Relaxed structures: MoSi2C3

In MoSi2C3, every Mo atom was replaced by Ta or W. Each began in the structure of MoSi2C3, and the atoms and the lattice relaxed within its symmetry.

WSi2C3 (P3m1), relaxed in PBEsol (Quantum ESPRESSO):
{"group": "P3m1", "cell": {"a": 3.089, "c": 16.103}, "sites": [["C", "1a", 0, 0, 0.4468], ["C", "1a", 0, 0, 0.789], ["C", "1b", "1/3", "2/3", 0.1344], ["C", "1b", "1/3", "2/3", 0.6026], ["C", "1c", "2/3", "1/3", 0.2903], ["C", "1c", "2/3", "1/3", 0.9775], ["Si", "1a", 0, 0, 0.3283], ["Si", "1b", "1/3", "2/3", 0.0157], ["Si", "1b", "1/3", "2/3", 0.485], ["Si", "1c", "2/3", "1/3", 0.1722], ["W", "1a", 0, 0, 0.6647], ["W", "1c", "2/3", "1/3", 0.8473]]}
